Relaxed structures: HfSnS2Se2

Sheets with different numbers of (100) layers were taken from layered HfSnS2Se2, stacked as in the bulk. Indices refer to the conventional cell of the ordered crystal (Pm). On the hexagonal axes of the simpler crystal in which Sn and Hf aren't told apart, (100) is of the type {0001}. Each sheet stands free in vacuum, and its atoms and in-plane lattice relaxed.

A sheet of HfSnS2Se2 (Pm), 2 layers, relaxed in PBE+D3(BJ) (VASP):
12
Lattice="3.6591 0 0 0 6.5468 0 0 0 22.0634" pbc="T T F"
S 1.83 1.112 6.455
S 0 4.336 6.524
Hf 0 0.002 7.734
Sn 1.83 3.339 8.091
Se 1.83 5.591 9.535
Se 0 2.042 9.565
S 1.83 1.191 12.507
S 0 4.41 12.556
Hf 0 0.068 13.775
Sn 1.83 3.42 14.134
Se 0 2.116 15.604
Se 1.83 5.674 15.575
